Relaxed structures: LuAgPF

Hydrostatic pressure was applied to LuAgPF. The atoms and the lattice relaxed at each pressure.

LuAgPF (R3m), at 2 GPa, relaxed in PBE+D3(BJ) (VASP):
{"group": "R3m", "cell": {"a": 4.084, "c": 13.337}, "sites": [["Ag", "3a", 0, 0, 0.2719], ["F", "3a", 0, 0, 0.4731], ["Lu", "3a", 0, 0, 0.7699], ["P", "3a", 0, 0, 0.9851]]}

LuAgPF (R3m), at 4 GPa, relaxed in PBE+D3(BJ) (VASP):
{"group": "R3m", "cell": {"a": 4.065, "c": 13.207}, "sites": [["Ag", "3a", 0, 0, 0.2709], ["F", "3a", 0, 0, 0.4737], ["Lu", "3a", 0, 0, 0.7699], ["P", "3a", 0, 0, 0.9856]]}

LuAgPF (R3m), at 8 GPa, relaxed in PBE+D3(BJ) (VASP):
{"group": "R3m", "cell": {"a": 4.032, "c": 12.979}, "sites": [["Ag", "3a", 0, 0, 0.2691], ["F", "3a", 0, 0, 0.4747], ["Lu", "3a", 0, 0, 0.7698], ["P", "3a", 0, 0, 0.9864]]}
